Relaxed structures: SnCGeSi5

Shear strain was applied to SnCGeSi5 between [001] and [010]. The strain is the decrease of the right angle between them, in hundredths of a radian. Indices refer to the conventional cell of the ordered crystal (Pmm2). Only the atoms relaxed in the strained cells.

SnCGeSi5 (Pmm2), +2.25% shear strain between [001] and [010], relaxed in r2SCAN (our DFT code):
{"group": "Pm", "cell": {"a": 5.327, "b": 3.778, "c": 7.603, "beta": 91.29}, "sites": [["C", "1b", 0.7623, 0.5, 0.9987], ["Ge", "1a", 0.5575, 0, 0.0008], ["Si", "1a", 0.2328, 0, 0.7835], ["Si", "1a", 0.2365, 0, 0.2151], ["Si", "1b", 0.787, 0.5, 0.499], ["Si", "1b", 0.9745, 0.5, 0.794], ["Si", "1b", 0.9776, 0.5, 0.2065], ["Sn", "1a", 0.4718, 0, 0.5025]]}

SnCGeSi5 (Pmm2), +2.25% shear strain between [001] and [010], relaxed in PBEsol (our DFT code):
{"group": "Pm", "cell": {"a": 5.311, "b": 3.753, "c": 7.585, "beta": 91.29}, "sites": [["C", "1b", 0.76, 0.5, 0.9985], ["Ge", "1a", 0.5621, 0, 0.0009], ["Si", "1a", 0.2328, 0, 0.7861], ["Si", "1a", 0.237, 0, 0.2126], ["Si", "1b", 0.7905, 0.5, 0.4988], ["Si", "1b", 0.9729, 0.5, 0.7952], ["Si", "1b", 0.9764, 0.5, 0.2052], ["Sn", "1a", 0.4683, 0, 0.5027]]}

SnCGeSi5 (Pmm2), +2.25% shear strain between [001] and [010], relaxed in mBEEF (VASP):
{"group": "Pm", "cell": {"a": 5.317, "b": 3.774, "c": 7.554, "beta": 91.29}, "sites": [["C", "1b", 0.7618, 0.5, 0.9993], ["Ge", "1a", 0.5512, 0, 0], ["Si", "1a", 0.2319, 0, 0.7813], ["Si", "1a", 0.2354, 0, 0.2162], ["Si", "1b", 0.7884, 0.5, 0.4997], ["Si", "1b", 0.976, 0.5, 0.7945], ["Si", "1b", 0.9786, 0.5, 0.2073], ["Sn", "1a", 0.4767, 0, 0.5017]]}

SnCGeSi5 (Pmm2), +2.25% shear strain between [001] and [010], relaxed in HSE06 (our DFT code):
{"group": "Pm", "cell": {"a": 5.322, "b": 3.766, "c": 7.586, "beta": 91.29}, "sites": [["C", "1b", 0.7615, 0.5, 0.9988], ["Ge", "1a", 0.5587, 0, 0.0006], ["Si", "1a", 0.2329, 0, 0.7835], ["Si", "1a", 0.2367, 0, 0.2148], ["Si", "1b", 0.7867, 0.5, 0.499], ["Si", "1b", 0.9743, 0.5, 0.7945], ["Si", "1b", 0.9774, 0.5, 0.2062], ["Sn", "1a", 0.4717, 0, 0.5024]]}

SnCGeSi5 (Pmm2), +4.5% shear strain between [001] and [010], relaxed in r2SCAN (our DFT code):
{"group": "Pm", "cell": {"a": 5.328, "b": 3.778, "c": 7.605, "beta": 92.58}, "sites": [["C", "1b", 0.7621, 0.5, 0.9974], ["Ge", "1a", 0.5578, 0, 0.0015], ["Si", "1a", 0.2307, 0, 0.7829], ["Si", "1a", 0.2383, 0, 0.2144], ["Si", "1b", 0.7868, 0.5, 0.4979], ["Si", "1b", 0.973, 0.5, 0.7943], ["Si", "1b", 0.9793, 0.5, 0.2065], ["Sn", "1a", 0.472, 0, 0.5051]]}

SnCGeSi5 (Pmm2), +4.5% shear strain between [001] and [010], relaxed in PBEsol (our DFT code):
{"group": "Pm", "cell": {"a": 5.312, "b": 3.753, "c": 7.587, "beta": 92.58}, "sites": [["C", "1b", 0.7598, 0.5, 0.9971], ["Ge", "1a", 0.5625, 0, 0.0019], ["Si", "1a", 0.2305, 0, 0.7855], ["Si", "1a", 0.2388, 0, 0.2118], ["Si", "1b", 0.7904, 0.5, 0.4975], ["Si", "1b", 0.9712, 0.5, 0.7956], ["Si", "1b", 0.9782, 0.5, 0.2054], ["Sn", "1a", 0.4685, 0, 0.5053]]}

SnCGeSi5 (Pmm2), +4.5% shear strain between [001] and [010], relaxed in mBEEF (VASP):
{"group": "Pm", "cell": {"a": 5.318, "b": 3.774, "c": 7.556, "beta": 92.58}, "sites": [["C", "1b", 0.7622, 0.5, 0.9979], ["Ge", "1a", 0.5551, 0, 0.0008], ["Si", "1a", 0.2302, 0, 0.7819], ["Si", "1a", 0.2373, 0, 0.2144], ["Si", "1b", 0.7866, 0.5, 0.4986], ["Si", "1b", 0.9743, 0.5, 0.7947], ["Si", "1b", 0.98, 0.5, 0.2075], ["Sn", "1a", 0.4744, 0, 0.5042]]}

SnCGeSi5 (Pmm2), +4.5% shear strain between [001] and [010], relaxed in HSE06 (our DFT code):
{"group": "Pm", "cell": {"a": 5.323, "b": 3.766, "c": 7.587, "beta": 92.58}, "sites": [["C", "1b", 0.7613, 0.5, 0.9977], ["Ge", "1a", 0.5592, 0, 0.0013], ["Si", "1a", 0.2309, 0, 0.7829], ["Si", "1a", 0.2386, 0, 0.2139], ["Si", "1b", 0.7866, 0.5, 0.4981], ["Si", "1b", 0.9728, 0.5, 0.795], ["Si", "1b", 0.9791, 0.5, 0.2064], ["Sn", "1a", 0.4716, 0, 0.5048]]}

SnCGeSi5 (Pmm2), +6.75% shear strain between [001] and [010], relaxed in r2SCAN (our DFT code):
{"group": "Pm", "cell": {"a": 5.33, "b": 3.778, "c": 7.607, "beta": 93.87}, "sites": [["C", "1b", 0.7619, 0.5, 0.9961], ["Ge", "1a", 0.5584, 0, 0.0023], ["Si", "1a", 0.2285, 0, 0.7824], ["Si", "1a", 0.24, 0, 0.2135], ["Si", "1b", 0.7866, 0.5, 0.4968], ["Si", "1b", 0.9715, 0.5, 0.7947], ["Si", "1b", 0.9811, 0.5, 0.2066], ["Sn", "1a", 0.472, 0, 0.5076]]}

SnCGeSi5 (Pmm2), +6.75% shear strain between [001] and [010], relaxed in PBEsol (our DFT code):
{"group": "Pm", "cell": {"a": 5.313, "b": 3.753, "c": 7.589, "beta": 93.87}, "sites": [["C", "1b", 0.7596, 0.5, 0.9956], ["Ge", "1a", 0.5632, 0, 0.0027], ["Si", "1a", 0.228, 0, 0.7851], ["Si", "1a", 0.2407, 0, 0.2109], ["Si", "1b", 0.7905, 0.5, 0.4962], ["Si", "1b", 0.9694, 0.5, 0.796], ["Si", "1b", 0.9801, 0.5, 0.2055], ["Sn", "1a", 0.4686, 0, 0.508]]}

SnCGeSi5 (Pmm2), +6.75% shear strain between [001] and [010], relaxed in mBEEF (VASP):
{"group": "Pm", "cell": {"a": 5.32, "b": 3.774, "c": 7.558, "beta": 93.87}, "sites": [["C", "1b", 0.7621, 0.5, 0.9964], ["Ge", "1a", 0.5566, 0, 0.0005], ["Si", "1a", 0.2272, 0, 0.7817], ["Si", "1a", 0.2399, 0, 0.2135], ["Si", "1b", 0.7859, 0.5, 0.4976], ["Si", "1b", 0.9726, 0.5, 0.795], ["Si", "1b", 0.9819, 0.5, 0.2075], ["Sn", "1a", 0.4737, 0, 0.5078]]}

SnCGeSi5 (Pmm2), +6.75% shear strain between [001] and [010], relaxed in HSE06 (our DFT code):
{"group": "Pm", "cell": {"a": 5.325, "b": 3.766, "c": 7.59, "beta": 93.87}, "sites": [["C", "1b", 0.761, 0.5, 0.9964], ["Ge", "1a", 0.5598, 0, 0.0019], ["Si", "1a", 0.2287, 0, 0.7824], ["Si", "1a", 0.2404, 0, 0.2129], ["Si", "1b", 0.7864, 0.5, 0.4971], ["Si", "1b", 0.9713, 0.5, 0.7955], ["Si", "1b", 0.9809, 0.5, 0.2066], ["Sn", "1a", 0.4714, 0, 0.5072]]}
